Crystal record: MnFeCo5 (P2/m)

This crystal was modelled from Ru2Co5 (R-3m; itself made from Co by substitution) by replacing Ru by Mn, then replacing 50% of the Mn by Fe in an ordered pattern. The last PBEsol run on this cell left a force of 0.19 eV/Å and a stress of 0.8 GPa, so it isn't at rest in the electronic state that this run found.

We optimised the atoms and lattice with plane-wave PBEsol, keeping the symmetry. We then ran the hybrid HSE06 on the result. For comparison we relaxed it with the machine-learned potential MACE-MPA-0 and r2SCAN.

Computing times, on virtual CPUs of a shared Intel Xeon server
Method | k-points | One run
PBEsol | 13×8×2 | 2.1 min on 12 CPUs
r2SCAN | 13×8×2 | 5.1 min on 8 CPUs
HSE06 | 12×8×2 | 11 min on 16 CPUs
MACE-MPA-0 | n/a | under 1 s on 1 CPU
One run is the wall time to compute the 14-atom cell from scratch, at fixed geometry with those k-points, plus any analysis of its bands, orbitals and charges, which differs between methods.

The formation energy's elemental references include antiferromagnetic fcc Mn. HSE06 tends to make a metal's bands too wide and its moments too large, so a GGA is often nearer to measurement. The density of states is a broadened average over interpolated bands, and can be 20% or more from the value at the Fermi level itself. The spins were started parallel, and another order may lie lower.

{"space_group": "P2/m (No. 10)", "abc_angstrom": [4.232, 2.44, 14.034], "angles": [90, 95.71, 90], "sites": [["Co", "1a", 0, 0, 0], ["Co", "1e", 0.5, 0.5, 0], ["Co", "2n", 0.2145, 0.5, 0.1435], ["Co", "2m", 0.7138, 0, 0.1437], ["Co", "2m", 0.4264, 0, 0.2867], ["Co", "2n", 0.0728, 0.5, 0.7139], ["Mn", "2n", 0.3544, 0.5, 0.5682], ["Fe", "2m", 0.1454, 0, 0.4318]]}

Property | Method and value
Formation energy (eV/atom) | MACE-MPA-0 gives 0.044
Spin moment per atom (μB) | HSE06 gives 2.20, r2SCAN gives 2.22
Volume per atom (Å³) | MACE-MPA-0 gives 10.92
Density of states within 0.4 eV of E_F (states/eV per atom) | HSE06 gives 0.32, r2SCAN gives 0.70

In PBEsol it is unstable against its elements.